Hf3Zr3N6SO2 (Cm)

This crystal was derived from HfZrN2O (Cm; itself made from Zr2N2O by substitution) by replacing 33.3% of the O by S in an ordered pattern.

How was it computed?
The geometry is from r2SCAN (VASP, 520 eV cutoff) under symmetry constraints. Single-point runs followed with the hybrid HSE06 (VASP).

Computing times, on virtual CPUs of a shared Intel Xeon server
Method | k-points | One run
r2SCAN (VASP) | 7×7×3 | not given
r2SCAN (GPAW) | 7×7×3 | 67 min on 8 CPUs
HSE06 (VASP) | 4×4×2 | not given
One run is the wall time to compute the 15-atom cell from scratch, at fixed geometry with those k-points, plus any analysis of its bands, orbitals and charges, which differs between methods.

The formation energy's elemental references include the S8 molecule.

Where are the atoms?
The crystal is monoclinic, Cm (No. 8), with a = 13.934 Å, b = 3.306 Å, c = 8.362 Å, β = 98.7°. Its sites are N 2a (0.4739, 0, 0.353), 2a (0.8247, 0, 0.024), 2a (0.8793, 0, 0.719), 2a (0.1174, 0, 0.275), 2a (0.1672, 0, 0.956), 2a (0.5402, 0, 0.672); S 2a (0.7966, 0, 0.359); O 2a (0.2083, 0, 0.615), 2a (0.5072, 0, 0.009); Zr 2a (0.3887, 0, 0.549), 2a (0.2991, 0, 0.866), 2a (0.6279, 0, 0.473); Hf 2a (0.9626, 0, 0.203), 2a (0.6768, 0, 0.109), 2a (0.0300, 0, 0.817).

What does the calculation predict?
Property | Method and value
Band gap (eV) | r2SCAN gives 1.64, HSE06 gives 2.25
Formation energy (eV/atom) | r2SCAN gives −2.214
Volume per atom (Å³) | r2SCAN gives 12.69

In r2SCAN the gap is indirect. mBJ in the program VASP has no result, as it failed a test of convergence.

What is known of its stability?
At 0 K, the machine-learned potential MACE-MPA-0+D3(BJ) finds no imaginary vibration in a supercell of 60 atoms. Its r2SCAN energy of mixing from HfZrN2O and HfZrN2S in the Cm structure is +66 meV/atom.